Relaxed structures: La2SiO5

In La2SiO5, one Si atom in 4 was replaced by Ge, In or Sb. All runs used one cell of 32 atoms, in which the atoms and the lattice relaxed.

La2SiO5 (P21/c), relaxed in PBEsol (VASP):
{"group": "P2_1/c", "cell": {"a": 9.263, "b": 7.533, "c": 6.97, "beta": 108.75}, "sites": [["La", "4e", 0.1109, 0.1564, 0.4058], ["La", "4e", 0.4878, 0.1251, 0.2664], ["O", "4e", 0.0898, 0.7438, 0.4462], ["O", "4e", 0.1335, 0.0383, 0.746], ["O", "4e", 0.2088, 0.0748, 0.1336], ["O", "4e", 0.3815, 0.6323, 0.5066], ["O", "4e", 0.3879, 0.1261, 0.5469], ["Si", "4e", 0.2011, 0.5762, 0.4574]]}

Ge substituting for Si in La2SiO5 (P21/c), 1 in 4, relaxed in PBEsol (VASP):
32
Lattice="2.2375 0.0028 -6.6218 -0.0012 -7.5107 0.0028 -9.3353 -0.0015 -0.0362" pbc="T T T"
O -3.582 -6.501 -6.593
O -3.599 -2.823 -6.339
Ge 0.268 -0.631 -6.343
O 1.281 -2.026 -6.215
La 0.997 -4.871 -6.006
O -5.486 -0.555 -5.777
La -2.823 -4.694 -5.087
O -6.34 -3.467 -5.013
O 0.499 -7.178 -4.886
La -3.191 -0.935 -4.882
O -0.533 -4.298 -4.213
La -6.952 -1.168 -3.934
O -2.407 -6.571 -3.658
O -7.248 -5.57 -3.685
Si -6.223 -4.329 -3.62
O -2.417 -2.74 -3.361
O -4.664 -4.754 -3.277
Si -0.852 -3.165 -3.04
O 0.168 -1.914 -2.953
O -4.713 -0.938 -3.023
La -0.119 -6.315 -2.695
O -6.553 -3.189 -2.455
La -3.952 -6.563 -1.783
O -0.693 -4.045 -1.655
O -7.52 -0.286 -1.706
La -4.281 -2.827 -1.573
O -1.648 -6.9 -0.946
La -8.062 -2.613 -0.653
O -8.385 -5.662 -0.398
Si -7.378 -6.926 -0.311
O -3.517 -4.695 -0.322
O -3.659 -1.002 -0.082

In substituting for Si in La2SiO5 (P21/c), 1 in 4, spin-polarized, relaxed in PBEsol (VASP):
32
Lattice="2.2056 -0.0048 -6.6359 -0.0431 -7.4866 -0.0198 -9.4803 -0.0535 -0.1309" pbc="T T T"
O -3.808 -6.492 -6.688
O -3.782 -2.888 -6.468
In 0.256 -0.921 -6.318
La 0.847 -4.962 -6.069
O 1.43 -2.514 -5.929
O -5.73 -0.547 -5.941
La -2.965 -4.724 -5.141
O -5.947 -3.329 -5.04
La -3.402 -0.952 -5.001
O 0.572 -7.154 -4.779
O -0.687 -4.298 -4.261
O -7.433 -5.353 -3.991
La -7.066 -1.135 -3.988
O -2.538 -6.62 -3.787
Si -6.275 -4.289 -3.725
O -2.53 -2.701 -3.436
O -4.802 -4.858 -3.273
Si -0.964 -3.145 -3.092
O -4.85 -0.924 -3.092
O 0.101 -1.929 -2.951
La -0.243 -6.293 -2.75
O -6.67 -3.178 -2.561
La -4.007 -6.627 -1.795
O -7.69 -0.203 -1.845
O -0.857 -4.014 -1.697
La -4.406 -2.861 -1.655
O -1.727 -6.843 -1.033
La -8.231 -2.738 -0.773
O -8.536 -5.547 -0.528
Si -7.578 -6.862 -0.444
O -3.66 -4.718 -0.353
O -3.906 -1.099 -0.182

Sb substituting for Si in La2SiO5 (P21/c), 1 in 4, spin-polarized, relaxed in PBEsol (VASP):
32
Lattice="2.2024 0.0515 -6.6066 0.0294 -7.7026 0.0694 -9.2988 0.0361 -0.0733" pbc="T T T"
Sb 0.51 -0.688 -6.591
O -3.626 -6.609 -6.495
O -3.577 -2.783 -6.33
La 0.963 -4.893 -5.955
O 1.2 -2.382 -5.835
O -5.554 -0.539 -5.83
La -2.874 -4.734 -5.053
O -6.1 -3.544 -5.016
O 0.638 -7.393 -4.864
La -3.176 -0.878 -4.878
O -0.59 -4.396 -4.15
La -6.93 -1.203 -3.891
O -2.398 -6.676 -3.667
O -7.288 -5.51 -3.668
Si -6.169 -4.359 -3.602
O -2.398 -2.75 -3.327
O -4.655 -4.86 -3.184
Si -0.849 -3.225 -2.995
O -4.678 -0.916 -3.043
O 0.189 -1.99 -2.884
La -0.112 -6.375 -2.696
O -6.497 -3.198 -2.455
O -7.469 -0.23 -1.77
La -4.007 -6.669 -1.738
O -0.66 -4.092 -1.601
La -4.241 -2.864 -1.557
O -1.758 -6.722 -0.962
La -7.981 -2.668 -0.63
O -8.408 -5.87 -0.385
Si -7.372 -7.11 -0.278
O -3.58 -4.742 -0.284
O -3.624 -0.971 -0.152

Sb substituting for Si in La2SiO5 (P21/c), 1 in 4, spin-polarized, relaxed in r2SCAN+rVV10 (VASP):
32
Lattice="2.2021 0.0491 -6.6561 0.0249 -7.6614 0.066 -9.3115 0.0303 -0.0786" pbc="T T T"
O -3.641 -6.577 -6.551
Sb 0.504 -0.705 -6.646
O -3.597 -2.77 -6.394
La 0.958 -4.88 -6.002
O 1.176 -2.372 -5.853
O -5.587 -0.504 -5.877
La -2.887 -4.705 -5.089
O -6.1 -3.544 -5.031
O 0.605 -7.349 -4.946
La -3.177 -0.875 -4.918
O -0.567 -4.346 -4.17
La -6.948 -1.179 -3.921
O -2.392 -6.642 -3.699
O -7.252 -5.55 -3.712
Si -6.18 -4.366 -3.633
O -2.404 -2.739 -3.364
O -4.667 -4.84 -3.208
O -4.694 -0.921 -3.07
Si -0.856 -3.186 -3.026
O 0.145 -1.93 -2.92
La -0.114 -6.361 -2.728
O -6.543 -3.226 -2.487
O -7.463 -0.234 -1.755
La -4.025 -6.645 -1.748
O -0.689 -4.039 -1.631
La -4.252 -2.862 -1.58
O -1.748 -6.717 -0.981
La -8 -2.681 -0.634
O -8.384 -5.803 -0.412
Si -7.382 -7.06 -0.283
O -3.578 -4.725 -0.279
O -3.616 -0.98 -0.153
